Cubic BaYPt4 from first principles

This crystal was built from BaLaPt4 (F-43m) by replacing La by Y.

We optimised the atoms and lattice with plane-wave PBEsol in VASP, keeping the symmetry. We then ran the hybrid HSE06 (VASP) on the result. For comparison we relaxed it with the machine-learned potential MACE-MPA-0 and r2SCAN (VASP).

Computing times, on virtual CPUs of a shared Intel Xeon server
Method | k-points | One run
PBEsol (VASP) | 8×8×8 | 39 s on 2 CPUs
r2SCAN (VASP) | 8×8×8 | 2.7 min on 2 CPUs
HSE06 (VASP) | 6×6×6 | 13 min on 6 CPUs
HSE12 (VASP) | 6×6×6 | 14 min on 6 CPUs
MACE-MPA-0 | n/a | under 1 s on 1 CPU
One run is the wall time to compute the 6-atom cell from scratch, at fixed geometry with those k-points, plus any analysis of its bands, orbitals and charges, which differs between methods. HSE06 (VASP) takes its exact exchange from every second k-point along each axis. HSE12 (VASP) takes its exact exchange from every second k-point along each axis.

HSE06 tends to make a metal's bands too wide and its moments too large, so a GGA is often nearer to measurement. The density of states is a broadened average over interpolated bands, and can be 20% or more from the value at the Fermi level itself.

Property | Method and value
Formation energy (eV/atom) | PBEsol gives −0.850, MACE-MPA-0 gives −0.826, r2SCAN gives −0.923
Volume per atom (Å³) | PBEsol gives 19.31, MACE-MPA-0 gives 20.42, r2SCAN gives 19.91
Bulk modulus (GPa) | MACE-MPA-0 gives 122, r2SCAN gives 144
Density of states at E_F (states/eV per atom) | PBEsol gives 0.69, HSE06 gives 0.49, r2SCAN gives 0.68
Shear modulus (GPa) | MACE-MPA-0 gives 37, r2SCAN gives 48
Debye temperature from elasticity (K) | MACE-MPA-0 gives 201, r2SCAN gives 229
Highest phonon at Γ (cm⁻¹) | MACE-MPA-0 gives 185, r2SCAN gives 196

It has no band gap in PBEsol, and the states at the Fermi level are mainly Pt d. It has none in HSE06 or HSE12 either.

At 0 K, local-orbital PBEsol in the program SIESTA finds no imaginary vibration at the zone centre.

The crystal is cubic (F-43m). Its primitive cell in POSCAR format:
BaYPt4
1.0
0 3.8691 3.8691
3.8691 0 3.8691
3.8691 3.8691 0
Ba Y Pt
1 1 4
Direct
0 0 0
0.75 0.75 0.75
0.3754 0.8738 0.3754
0.3754 0.3754 0.8738
0.3754 0.3754 0.3754
0.8738 0.3754 0.3754